Relaxed structures: InAl3As3Sb

One point defect at a time was put into InAl3As3Sb: Sb-on-Al antisite (next to 2 As and 2 Sb); Al vacancy (next to 3 As and 1 Sb). The perfect cell has 32 atoms. Its lattice was held, and the atoms relaxed.

InAl3As3Sb (P1), relaxed in r2SCAN:
32
Lattice="-6.8891 -6.2628 0.0033 -5.6332 2.0876 -7.1366 8.145 -2.0876 -7.1431" pbc="T T T"
As -3.745 -4.175 -13.085
Al -1.316 -4.176 -12.66
Sb -0.743 -2.088 -11.173
In -4.875 -4.175 -10.689
In 2.014 -2.087 -10.692
As -4.307 -6.262 -9.193
As 2.582 -4.175 -9.196
As -4.307 -2.087 -9.193
Al -1.893 -6.263 -8.784
Al -8.782 -4.176 -8.781
Al -1.893 -2.088 -8.784
As -1.218 -4.176 -7.587
As -8.107 -2.088 -7.583
As 5.671 -2.088 -7.59
As -1.218 0 -7.587
Al 1.225 -4.175 -7.138
Al -5.664 -2.087 -7.135
Al 8.114 -2.087 -7.141
Al 1.225 0 -7.138
As -5.001 -4.175 -5.945
As 1.888 -2.087 -5.948
As -5.001 0 -5.945
Al -2.572 -4.176 -5.52
Al 4.317 -2.088 -5.524
Al -2.572 0 -5.52
Sb -1.999 -6.263 -4.033
Sb -8.888 -4.175 -4.03
Sb -1.999 -2.088 -4.033
In 0.758 -2.087 -3.552
In -6.131 -4.175 -3.549
As -5.563 -6.262 -2.053
Al -3.149 -2.088 -1.644

InAl3As3Sb (P1), relaxed in PBEsol:
32
Lattice="-6.8755 -6.2538 0.0049 -5.6204 2.0846 -7.1133 8.1307 -2.0846 -7.123" pbc="T T T"
As -3.736 -4.168 -13.041
Al -1.308 -4.17 -12.621
Sb -0.736 -2.085 -11.137
In -4.862 -4.169 -10.655
In 2.013 -2.084 -10.66
As -4.3 -6.253 -9.167
As 2.576 -4.168 -9.172
As -4.3 -2.084 -9.167
Al -1.887 -6.255 -8.757
Al -8.763 -4.17 -8.752
Al -1.887 -2.085 -8.757
As -1.213 -4.17 -7.566
As -8.089 -2.085 -7.561
As 5.662 -2.085 -7.571
As -1.213 -0.001 -7.566
Al 1.222 -4.169 -7.114
Al -5.653 -2.084 -7.109
Al 8.098 -2.084 -7.118
Al 1.222 0.001 -7.114
As -4.991 -4.168 -5.923
As 1.885 -2.084 -5.928
As -4.991 0.001 -5.923
Al -2.563 -4.17 -5.503
Al 4.313 -2.085 -5.508
Al -2.563 -0.001 -5.503
Sb -1.991 -6.254 -4.019
Sb -8.867 -4.17 -4.014
Sb -1.991 -2.085 -4.019
In -6.118 -4.169 -3.537
In 0.758 -2.084 -3.542
As -5.555 -6.253 -2.049
Al -3.142 -2.085 -1.638

InAl3As3Sb (started in P1), relaxed in r2SCAN+rVV10:
{"group": "Cm", "cell": {"a": 13.736, "b": 4.163, "c": 7.227, "beta": 100.01}, "sites": [["Al", "2a", 0.0024, 0, 0.9997], ["Al", "2a", 0.2496, 0.5, 0.2304], ["Al", "2a", 0.2571, 0, 0.7734], ["As", "2a", 0.1853, 0, 0.0629], ["As", "2a", 0.4301, 0.5, 0.288], ["As", "2a", 0.439, 0, 0.8332], ["In", "2a", 0.4902, 0, 0.4977], ["Sb", "2a", 0.1965, 0.5, 0.5648]]}

A neutral Sb-on-Al antisite (next to 2 As and 2 Sb) in InAl3As3Sb (P1), 32-atom cell, relaxed in r2SCAN:
32
Lattice="-6.8891 -6.2628 0.0033 -5.6332 2.0876 -7.1366 8.145 -2.0876 -7.1431" pbc="T T T"
Al 2.494 -0.009 -14.245
As -3.738 -4.169 -13.077
Al -1.314 -4.172 -12.659
Sb -0.732 -2.051 -11.234
In -4.827 -4.172 -10.666
In 2.007 -2.06 -10.657
As 2.664 -4.148 -9.213
As -4.319 -6.246 -9.126
As -4.292 -2.118 -9.131
Al -1.859 -2.105 -8.861
Al -1.889 -6.276 -8.823
Al -8.801 -4.171 -8.72
As -0.933 -4.188 -7.964
As -8.128 -2.069 -7.588
As 5.697 -2.058 -7.595
As -1.26 -0.049 -7.616
Al 1.332 -4.165 -7.172
Al -5.721 -2.089 -7.102
Al 1.148 -0.005 -7.112
As -5.383 -4.183 -5.861
As 1.901 -2.072 -5.943
As -5.02 -0.019 -5.917
Sb -2.625 -4.172 -5.654
Al 4.326 -2.051 -5.561
Al -2.588 -0.038 -5.555
Sb -8.976 -4.212 -4.067
Sb -1.96 -6.34 -3.925
Sb -1.898 -2.005 -3.947
In 0.856 -2.119 -3.519
In -6.271 -4.163 -3.411
As -5.566 -6.268 -2.019
Al -3.107 -2.069 -1.625

A neutral Sb-on-Al antisite (next to 2 As and 2 Sb) in InAl3As3Sb (P1), 32-atom cell, relaxed in PBEsol:
32
Lattice="-6.8755 -6.2538 0.0049 -5.6204 2.0846 -7.1133 8.1307 -2.0846 -7.123" pbc="T T T"
Al 2.494 -0.014 -14.199
As -3.728 -4.169 -13.033
Al -1.306 -4.163 -12.621
Sb -0.728 -2.046 -11.196
In -4.81 -4.168 -10.634
In 2.004 -2.059 -10.626
As 2.645 -4.143 -9.186
As -4.319 -6.241 -9.103
As -4.29 -2.118 -9.103
Al -1.896 -6.279 -8.796
Al -1.863 -2.094 -8.832
Al -8.781 -4.154 -8.697
As -0.948 -4.185 -7.927
As -8.105 -2.063 -7.564
As 5.691 -2.058 -7.578
As -1.253 -0.038 -7.602
Al 1.331 -4.163 -7.134
Al -5.704 -2.084 -7.073
Al 1.148 -0.007 -7.09
As 1.894 -2.069 -5.922
As -5.009 -0.02 -5.891
As -5.349 -4.179 -5.839
Sb -2.602 -4.16 -5.645
Al 4.317 -2.048 -5.55
Al -2.577 -0.034 -5.541
Sb -8.953 -4.202 -4.051
Sb -1.949 -6.331 -3.922
Sb -1.886 -1.994 -3.932
In 0.861 -2.12 -3.507
In -6.254 -4.162 -3.397
As -5.557 -6.263 -2.015
Al -3.108 -2.064 -1.616

A neutral Sb-on-Al antisite (next to 2 As and 2 Sb) in InAl3As3Sb (P1), 32-atom cell, relaxed in r2SCAN+rVV10:
32
Lattice="-6.868 -6.244 0.0038 -5.6153 2.0813 -7.1139 8.1207 -2.0813 -7.1216" pbc="T T T"
Al 2.488 -0.01 -14.197
As -3.724 -4.157 -13.033
Al -1.306 -4.16 -12.62
Sb -0.726 -2.043 -11.201
In -4.811 -4.157 -10.632
In 2.003 -2.052 -10.62
As 2.659 -4.133 -9.181
As -4.308 -6.224 -9.092
As -4.278 -2.113 -9.097
Al -1.885 -6.257 -8.795
Al -1.852 -2.098 -8.836
Al -8.773 -4.156 -8.696
As -0.919 -4.175 -7.954
As -8.102 -2.063 -7.566
As 5.684 -2.05 -7.574
As -1.256 -0.047 -7.598
Al 1.332 -4.151 -7.143
Al -5.704 -2.085 -7.074
Al 1.141 -0.004 -7.085
As 1.895 -2.064 -5.921
As -5.006 -0.02 -5.894
As -5.374 -4.17 -5.832
Sb -2.621 -4.163 -5.656
Al 4.315 -2.043 -5.547
Al -2.579 -0.042 -5.54
Sb -8.949 -4.202 -4.054
Sb -1.954 -6.314 -3.919
Sb -1.893 -2.01 -3.943
In 0.853 -2.116 -3.506
In -6.256 -4.148 -3.389
As -5.551 -6.252 -2.011
Al -3.093 -2.06 -1.62

A neutral Al vacancy (next to 3 As and 1 Sb) in InAl3As3Sb (P1), 32-atom cell, relaxed in r2SCAN:
31
Lattice="-6.8891 -6.2628 0.0033 -5.6332 2.0876 -7.1366 8.145 -2.0876 -7.1431" pbc="T T T"
As -3.776 -4.178 -13.101
Al -1.358 -4.237 -12.607
Sb -0.735 -2.075 -11.176
Sb -0.952 -6.263 -10.841
In -4.841 -4.241 -10.667
In 2.037 -2.018 -10.651
As -4.04 -6.256 -9.197
As 2.57 -4.178 -9.214
As -4.306 -2.085 -9.213
Al -8.782 -4.171 -8.797
Al -1.887 -2.041 -8.74
As -1.235 -4.158 -7.682
As 5.685 -2.132 -7.674
As -8.114 -2.134 -7.529
As -1.179 0.059 -7.548
Al -5.583 -6.259 -7.214
Al 1.183 -4.164 -7.167
Al 8.093 -2.113 -7.159
Al -5.653 -2.093 -7.141
As 1.903 -2.082 -5.971
As -5.031 -4.187 -5.938
As -4.995 -0.013 -5.931
Al -2.57 -4.184 -5.627
Al 4.343 -2.07 -5.64
Al -2.574 0.068 -5.463
Sb -1.98 -6.26 -4.058
Sb -2 -2.1 -4.037
In 0.763 -2.082 -3.577
In -6.258 -4.17 -3.54
As -5.566 -6.256 -2.072
Al -3.158 -2.133 -1.611

A neutral Al vacancy (next to 3 As and 1 Sb) in InAl3As3Sb (P1), 32-atom cell, relaxed in PBEsol:
31
Lattice="-6.8755 -6.2538 0.0049 -5.6204 2.0846 -7.1133 8.1307 -2.0846 -7.123" pbc="T T T"
As -3.765 -4.177 -13.055
Al -1.349 -4.257 -12.533
Sb -0.728 -2.062 -11.133
Sb -0.999 -6.254 -10.668
In -4.829 -4.252 -10.626
In 2.039 -1.994 -10.608
As -3.94 -6.241 -9.161
As 2.565 -4.169 -9.194
As -4.296 -2.084 -9.191
Al -8.761 -4.165 -8.768
Al -1.877 -2.045 -8.695
As -1.255 -4.235 -7.735
As 5.656 -2.039 -7.745
As -8.1 -2.131 -7.485
As -1.169 0.06 -7.51
Al -5.555 -6.254 -7.208
Al 1.162 -4.164 -7.154
Al -5.636 -2.089 -7.114
Al 8.056 -2.11 -7.143
As 1.902 -2.088 -5.96
As -5.023 -4.188 -5.915
As -4.984 -0.002 -5.904
Al 4.354 -2.076 -5.667
Al -2.551 -4.185 -5.636
Al -2.561 0.106 -5.416
Sb -1.972 -6.263 -4.053
Sb -2.001 -2.103 -4.029
In 0.761 -2.076 -3.571
In -6.265 -4.161 -3.531
As -5.562 -6.243 -2.07
Al -3.143 -2.12 -1.593

A neutral Al vacancy (next to 3 As and 1 Sb) in InAl3As3Sb (P1), 32-atom cell, relaxed in r2SCAN+rVV10:
31
Lattice="-6.868 -6.244 0.0038 -5.6153 2.0813 -7.1139 8.1207 -2.0813 -7.1216" pbc="T T T"
As -3.764 -4.167 -13.057
Al -1.352 -4.229 -12.555
Sb -0.729 -2.062 -11.139
Sb -0.96 -6.244 -10.766
In -4.824 -4.233 -10.629
In 2.035 -2.004 -10.613
As -3.995 -6.235 -9.16
As 2.563 -4.165 -9.188
As -4.294 -2.078 -9.184
Al -8.754 -4.159 -8.768
Al -1.88 -2.037 -8.708
As -1.24 -4.175 -7.684
As 5.661 -2.091 -7.686
As -8.09 -2.128 -7.496
As -1.174 0.059 -7.519
Al -5.563 -6.242 -7.196
Al 1.172 -4.156 -7.148
Al -5.635 -2.086 -7.115
Al 8.061 -2.104 -7.14
As 1.896 -2.08 -5.956
As -5.017 -4.177 -5.918
As -4.981 -0.007 -5.91
Al -2.558 -4.177 -5.62
Al 4.335 -2.063 -5.642
Al -2.565 0.076 -5.436
Sb -1.972 -6.246 -4.045
Sb -1.995 -2.1 -4.026
In 0.763 -2.075 -3.569
In -6.242 -4.157 -3.531
As -5.551 -6.236 -2.066
Al -3.145 -2.124 -1.602
